Relaxed structures: Sc4Ru2ZnGa

In Sc4Ru2ZnGa, one Zn atom in 4 was replaced by Al, Ag or Sn. All runs used one cell of 32 atoms, in which the atoms and the lattice relaxed.

Sc4Ru2ZnGa (R-3m), relaxed in PBEsol:
{"group": "R-3m", "cell": {"a": 4.569, "c": 22.395}, "sites": [["Ga", "3b", 0, 0, 0.5], ["Ru", "6c", 0, 0, 0.2494], ["Sc", "6c", 0, 0, 0.124], ["Sc", "6c", 0, 0, 0.3741], ["Zn", "3a", 0, 0, 0]]}

Sc4Ru2ZnGa (R-3m), relaxed in r2SCAN+D3(BJ)-ATM:
{"group": "R-3m", "cell": {"a": 4.591, "c": 22.5}, "sites": [["Ga", "3b", 0, 0, 0.5], ["Ru", "6c", 0, 0, 0.2494], ["Sc", "6c", 0, 0, 0.1239], ["Sc", "6c", 0, 0, 0.374], ["Zn", "3a", 0, 0, 0]]}

Al substituting for Zn in Sc4Ru2ZnGa (R-3m), 1 in 4, relaxed in r2SCAN:
{"group": "R-3m", "cell": {"a": 9.224, "c": 22.608}, "sites": [["Al", "3a", 0, 0, 0], ["Ga", "3b", 0, 0, 0.5], ["Ga", "9d", 0, 0.5, 0.5], ["Ru", "6c", 0, 0, 0.2495], ["Ru", "18h", 0.0027, 0.5013, 0.7498], ["Sc", "6c", 0, 0, 0.1253], ["Sc", "6c", 0, 0, 0.3745], ["Sc", "18h", 0.0011, 0.5006, 0.1241], ["Sc", "18h", 0.0036, 0.5018, 0.3744], ["Zn", "9e", 0, 0.5, 0]]}

Al substituting for Zn in Sc4Ru2ZnGa (R-3m), 1 in 4, relaxed in PBEsol:
{"group": "R-3m", "cell": {"a": 9.148, "c": 22.423}, "sites": [["Al", "3a", 0, 0, 0], ["Ga", "3b", 0, 0, 0.5], ["Ga", "9d", 0, 0.5, 0.5], ["Ru", "6c", 0, 0, 0.2495], ["Ru", "18h", 0.0026, 0.5013, 0.7498], ["Sc", "6c", 0, 0, 0.1254], ["Sc", "6c", 0, 0, 0.3745], ["Sc", "18h", 0.001, 0.5005, 0.1241], ["Sc", "18h", 0.0037, 0.5019, 0.3745], ["Zn", "9e", 0, 0.5, 0]]}

Al substituting for Zn in Sc4Ru2ZnGa (R-3m), 1 in 4, relaxed in r2SCAN+D3(BJ)-ATM:
{"group": "R-3m", "cell": {"a": 9.191, "c": 22.527}, "sites": [["Al", "3a", 0, 0, 0], ["Ga", "3b", 0, 0, 0.5], ["Ga", "9d", 0, 0.5, 0.5], ["Ru", "6c", 0, 0, 0.2495], ["Ru", "18h", 0.0026, 0.5013, 0.7499], ["Sc", "6c", 0, 0, 0.1253], ["Sc", "6c", 0, 0, 0.3745], ["Sc", "18h", 0.0011, 0.5006, 0.1241], ["Sc", "18h", 0.0036, 0.5018, 0.3744], ["Zn", "9e", 0, 0.5, 0]]}

Ag substituting for Zn in Sc4Ru2ZnGa (R-3m), 1 in 4, relaxed in r2SCAN:
{"group": "R-3m", "cell": {"a": 9.227, "c": 22.621}, "sites": [["Ag", "3a", 0, 0, 0], ["Ga", "3b", 0, 0, 0.5], ["Ga", "9d", 0, 0.5, 0.5], ["Ru", "6c", 0, 0, 0.2494], ["Ru", "18h", 0.0009, 0.5004, 0.2492], ["Sc", "6c", 0, 0, 0.1249], ["Sc", "6c", 0, 0, 0.3741], ["Sc", "18h", 0.0003, 0.5001, 0.1239], ["Sc", "18h", 0.0028, 0.5014, 0.3744], ["Zn", "9e", 0, 0.5, 0]]}

Ag substituting for Zn in Sc4Ru2ZnGa (R-3m), 1 in 4, relaxed in PBEsol:
{"group": "R-3m", "cell": {"a": 9.15, "c": 22.433}, "sites": [["Ag", "3a", 0, 0, 0], ["Ga", "3b", 0, 0, 0.5], ["Ga", "9d", 0, 0.5, 0.5], ["Ru", "6c", 0, 0, 0.2494], ["Ru", "18h", 0.0007, 0.5004, 0.2492], ["Sc", "6c", 0, 0, 0.1249], ["Sc", "6c", 0, 0, 0.3742], ["Sc", "18h", 0.0002, 0.5001, 0.124], ["Sc", "18h", 0.0027, 0.5013, 0.3744], ["Zn", "9e", 0, 0.5, 0]]}

Ag substituting for Zn in Sc4Ru2ZnGa (R-3m), 1 in 4, relaxed in r2SCAN+D3(BJ)-ATM:
{"group": "R-3m", "cell": {"a": 9.194, "c": 22.54}, "sites": [["Ag", "3a", 0, 0, 0], ["Ga", "3b", 0, 0, 0.5], ["Ga", "9d", 0, 0.5, 0.5], ["Ru", "6c", 0, 0, 0.2494], ["Ru", "18h", 0.0008, 0.5004, 0.2492], ["Sc", "6c", 0, 0, 0.1249], ["Sc", "6c", 0, 0, 0.3741], ["Sc", "18h", 0.0003, 0.5001, 0.1239], ["Sc", "18h", 0.0028, 0.5014, 0.3744], ["Zn", "9e", 0, 0.5, 0]]}

Sn substituting for Zn in Sc4Ru2ZnGa (R-3m), 1 in 4, relaxed in r2SCAN:
{"group": "R-3m", "cell": {"a": 9.256, "c": 22.677}, "sites": [["Ga", "3b", 0, 0, 0.5], ["Ga", "9d", 0, 0.5, 0.5], ["Ru", "6c", 0, 0, 0.2496], ["Ru", "18h", 0.001, 0.5005, 0.7502], ["Sc", "6c", 0, 0, 0.1277], ["Sc", "6c", 0, 0, 0.3751], ["Sc", "18h", 0.0024, 0.5012, 0.1243], ["Sc", "18h", 0.0099, 0.5049, 0.3751], ["Sn", "3a", 0, 0, 0], ["Zn", "9e", 0, 0.5, 0]]}

Sn substituting for Zn in Sc4Ru2ZnGa (R-3m), 1 in 4, relaxed in PBEsol:
{"group": "R-3m", "cell": {"a": 9.179, "c": 22.485}, "sites": [["Ga", "3b", 0, 0, 0.5], ["Ga", "9d", 0, 0.5, 0.5], ["Ru", "6c", 0, 0, 0.2496], ["Ru", "18h", 0.0009, 0.5005, 0.7502], ["Sc", "6c", 0, 0, 0.1277], ["Sc", "6c", 0, 0, 0.3751], ["Sc", "18h", 0.0022, 0.5011, 0.1243], ["Sc", "18h", 0.0097, 0.5048, 0.3752], ["Sn", "3a", 0, 0, 0], ["Zn", "9e", 0, 0.5, 0]]}

Sn substituting for Zn in Sc4Ru2ZnGa (R-3m), 1 in 4, relaxed in r2SCAN+D3(BJ)-ATM:
{"group": "R-3m", "cell": {"a": 9.223, "c": 22.595}, "sites": [["Ga", "3b", 0, 0, 0.5], ["Ga", "9d", 0, 0.5, 0.5], ["Ru", "6c", 0, 0, 0.2495], ["Ru", "18h", 0.001, 0.5005, 0.7502], ["Sc", "6c", 0, 0, 0.1277], ["Sc", "6c", 0, 0, 0.375], ["Sc", "18h", 0.0023, 0.5012, 0.1243], ["Sc", "18h", 0.0099, 0.5049, 0.3751], ["Sn", "3a", 0, 0, 0], ["Zn", "9e", 0, 0.5, 0]]}
